NbZr3Se5Te3 (P3m1)

NbZr3Se5Te3 was built from NbMo3Se5Te3 (P3m1; itself made from MoSe2 by substitution) by replacing Mo by Zr.

Our DFT code relaxed the cell in r2SCAN+D3(BJ), with our DFT code's soft PAW datasets, plane waves to 500 eV, Gaussian smearing of 0.1 eV. That geometry also served for the hybrid HSE06+D3(BJ) (our DFT code). A copy was also relaxed with rVV10 (our DFT code) and BEEF-vdW (VASP).

Computing times, on virtual CPUs of a shared AMD EPYC server
Method | k-points | One run
r2SCAN+D3(BJ) (our DFT code) | 11×11×1 | 84 s on 1 CPU
r2SCAN+D3(BJ) (VASP) | 11×11×1 | not given
rVV10 (our DFT code) | 11×11×1 | 50 s on 1 CPU
BEEF-vdW (VASP) | 11×11×1 | not given
HSE06+D3(BJ) (our DFT code) | 10×10×1 | 86 s on 8 CPUs
PBEsol+DMFT (w2dynamics) | 10×10×2 | not given
One run is the wall time to compute the 12-atom cell from scratch, at fixed geometry with those k-points, plus any analysis of its bands, orbitals and charges, which differs between methods. DMFT's k-points and times are for primitive cells, which can have fewer atoms, and one run covers its bands and all the iterations of its loop.

HSE06+D3(BJ) tends to make a metal's bands too wide and its moments too large, so a GGA is often nearer to measurement. BEEF-vdW is a GGA with nonlocal correlation for dispersion forces, fitted with surface chemistry in mind. The density of states is a broadened average over interpolated bands, and can be 20% or more from the value at the Fermi level itself.

The crystal is trigonal (P3m1). Its primitive cell in POSCAR format:
NbZr3Se5Te3
1.0
3.7189 0 0
-1.8595 3.2207 0
0 0 26.8443
Se Nb Zr Te
5 1 3 3
Direct
0.3333 0.6667 0.4429
0.6667 0.3333 0.0558
0.3333 0.6667 0.9413
0.3333 0.6667 0.8174
0.6667 0.3333 0.5612
0.3333 0.6667 0.1119
0.6667 0.3333 0.3839
0.6667 0.3333 0.8795
0.3333 0.6667 0.6205
0.6667 0.3333 0.1814
0.3333 0.6667 0.3106
0.6667 0.3333 0.6937

Property | Method and value
Formation energy (eV/atom) | r2SCAN+D3(BJ) gives −1.112, rVV10 gives −0.897, BEEF-vdW gives −0.933
Volume per atom (Å³) | r2SCAN+D3(BJ) gives 26.79, rVV10 gives 27.31, BEEF-vdW gives 28.86
Density of states within 0.4 eV of E_F (states/eV per atom) | r2SCAN+D3(BJ) gives 0.41, HSE06+D3(BJ) gives 0.27, rVV10 gives 0.55, BEEF-vdW gives 0.53

It has no band gap in r2SCAN+D3(BJ). It has none in HSE06+D3(BJ) either. Dynamical mean-field theory (PBEsol+DMFT in w2dynamics; U = 3 eV and J = 0.48 eV on Nb d; a static U of 3 eV on Se p and 2 eV on Te p) describes the paramagnet at 600 K. Such results depend on U and J, and some true Mott insulators stay metals. The paramagnet is a Fermi liquid. It has a mass enhancement of 1.2 and no large unscreened d moment.